Relaxed structures: FeCo2

A uniaxial stress strained FeCo2 along [001]. Positive strain is tensile. Indices refer to the conventional cell of the ordered crystal (C2/m). On the cubic axes of the simpler crystal in which Fe and Co aren't told apart, [001] is of the type <110>. The atoms and the rest of the lattice relaxed, so that the only stress is the imposed one.

FeCo2 (C2/m), spin-polarized, relaxed in PBEsol (VASP):
{"group": "C2/m", "cell": {"a": 10.83, "b": 2.468, "c": 4.927, "beta": 103.39}, "sites": [["Co", "4i", 0.0001, 0.5, 0.7563], ["Co", "4i", 0.1649, 0, 0.0829], ["Fe", "4i", 0.1631, 0, 0.5847]]}

FeCo2 (C2/m), -1.5% uniaxial strain along [001], spin-polarized, relaxed in PBEsol (VASP):
{"group": "C2/m", "cell": {"a": 10.927, "b": 2.463, "c": 4.853, "beta": 103.03}, "sites": [["Co", "4i", 0.0005, 0.5, 0.7559], ["Co", "4i", 0.1649, 0, 0.0833], ["Fe", "4i", 0.1632, 0, 0.5843]]}

FeCo2 (C2/m), -0.75% uniaxial strain along [001], spin-polarized, relaxed in PBEsol (VASP):
{"group": "C2/m", "cell": {"a": 10.88, "b": 2.465, "c": 4.89, "beta": 103.21}, "sites": [["Co", "4i", 0.0003, 0.5, 0.7561], ["Co", "4i", 0.1649, 0, 0.0831], ["Fe", "4i", 0.1631, 0, 0.5845]]}

FeCo2 (C2/m), +0.75% uniaxial strain along [001], spin-polarized, relaxed in PBEsol (VASP):
{"group": "C2/m", "cell": {"a": 10.775, "b": 2.471, "c": 4.964, "beta": 103.57}, "sites": [["Co", "4i", 0.0002, 0.5, 0.2436], ["Co", "4i", 0.1649, 0, 0.0826], ["Fe", "4i", 0.163, 0, 0.5849]]}

FeCo2 (C2/m), +1.5% uniaxial strain along [001], spin-polarized, relaxed in PBEsol (VASP):
{"group": "C2/m", "cell": {"a": 10.717, "b": 2.474, "c": 5.0, "beta": 103.76}, "sites": [["Co", "4i", 0.0004, 0.5, 0.2435], ["Co", "4i", 0.165, 0, 0.0823], ["Fe", "4i", 0.163, 0, 0.5852]]}

FeCo2 (C2/m), +1.5% uniaxial strain along [001], other dimensions held, spin-polarized, relaxed in PBEsol (VASP):
{"group": "C2/m", "cell": {"a": 10.838, "b": 2.468, "c": 5.0, "beta": 103.58}, "sites": [["Co", "4i", 0.0002, 0.5, 0.2431], ["Co", "4i", 0.1648, 0, 0.0826], ["Fe", "4i", 0.1629, 0, 0.585]]}
